Crystal record: Hf3Ta3Ti2 (Pmma)

This crystal was derived from Ta3Nb (Cmmm; itself made from Ta by substitution) by replacing Nb by Ti, then making a 2 + 2 superlattice of Ta and Hf (010) planes ({110} on the underlying cubic axes).

Structure relaxed by PBE in the program VASP. Relaxed separately: the machine-learned potential MACE-MPA-0.

Computing times, on virtual CPUs of a shared server
Method | k-points | One run
PBE (VASP) | 9×3×3 | 3.2 min on 8 CPUs
rSCAN (VASP) | 9×3×3 | 4.6 min on 6 CPUs
MACE-MPA-0 | n/a | under 1 s on 1 CPU
One run is the wall time to compute the 16-atom cell from scratch, at fixed geometry with those k-points, plus any analysis of its bands, orbitals and charges, which differs between methods.

A machine-learned potential finds that this structure, once disturbed, distorts and gains at least 24 meV per atom. The density of states is a broadened average over interpolated bands, and can be 20% or more from the value at the Fermi level itself.

The crystal is orthorhombic (Pmma). Its primitive cell in extended XYZ format, in Å:
16
Lattice="0 3.3556 0 0 0 9.6747 9.5978 0 0" pbc="T T T"
Ti 4.799 1.678 9.624
Ti 4.799 1.678 4.85
Ti 4.799 0 2.469
Ti 4.799 0 7.243
Hf 2.521 0 9.545
Hf 2.521 1.678 2.548
Hf 7.077 0 9.545
Hf 7.077 1.678 2.548
Hf 0 1.678 9.54
Hf 0 0 2.553
Ta 2.407 0 4.94
Ta 2.407 1.678 7.153
Ta 7.191 0 4.94
Ta 7.191 1.678 7.153
Ta 0 1.678 4.939
Ta 0 0 7.154

Formation energy (eV/atom): PBE gives 0.127, MACE-MPA-0 gives 0.119
Volume per atom (Å³): PBE gives 19.47, MACE-MPA-0 gives 19.60
Density of states within 0.4 eV of E_F (states/eV per atom): PBE gives 1.69

It has no band gap in PBE, and the states at the Fermi level are mainly Ti d, Hf d and Ta d. Local-orbital LDA in the program SIESTA disagrees on the volume per atom, giving 18.01 Å³.

At 0 K, MACE-MPA-0 finds it unstable, with imaginary vibration at the zone centre (down to 81i cm⁻¹). In PBE it is unstable against its elements.